Crystal record: AgSn2Se3 (C2/m)

This crystal was derived from AgSn2Se3 (Immm) by rearranging the Ag and Sn atoms into a pattern of space group C2/m.

r2SCAN: meta-GGA DFT (VASP), gave the structure
PBEsol: plane-wave DFT (VASP), relaxed for itself
MACE-MPA-0: machine-learned potential, relaxed for itself

Computing times, on virtual CPUs of a shared Intel Xeon server
Method | k-points | One run
r2SCAN (VASP) | 6×6×5 | not given
r2SCAN (GPAW) | 6×6×5 | 7.6 min on 8 CPUs
PBEsol (VASP) | 6×6×5 | not given
SCAN+rVV10 (VASP) | 6×6×5 | not given
MACE-MPA-0 | n/a | under 1 s on 1 CPU
One run is the wall time to compute the 12-atom cell from scratch, at fixed geometry with those k-points, plus any analysis of its bands, orbitals and charges, which differs between methods.

The density of states is a broadened average over interpolated bands, and can be 20% or more from the value at the Fermi level itself.

data_AgSn2Se3
_symmetry_space_group_name_H-M 'C2/m'
_symmetry_Int_Tables_number 12
_cell_length_a 7.1
_cell_length_b 12.363
_cell_length_c 7.084
_cell_angle_alpha 90
_cell_angle_beta 109.44
_cell_angle_gamma 90
loop_
_atom_site_label
_atom_site_fract_x
_atom_site_fract_y
_atom_site_fract_z
Se1 0.2495 0.1675 0.2409
Se2 0.7446 0 0.2441
Ag1 0 0.3325 0
Sn1 0 0.1661 0.5
Sn2 0 0 0
Sn3 0 0.5 0.5

Method | Formation energy (eV/atom) | Volume per atom (Å³) | Bulk modulus (GPa) | Density of states within 0.4 eV of E_F (states/eV per atom)
r2SCAN | −0.343 | 24.43 | n/a | 0.35
PBEsol | −0.337 | 23.57 | n/a | 0.35
MACE-MPA-0 | −0.340 | 24.89 | 52 | n/a

It has no band gap in r2SCAN, and the states at the Fermi level are mainly Se p and Sn s.

At 0 K, MACE-MPA-0 finds no imaginary vibration at the zone centre. In r2SCAN another ordering, of space group C2/m, lies 7 meV/atom lower.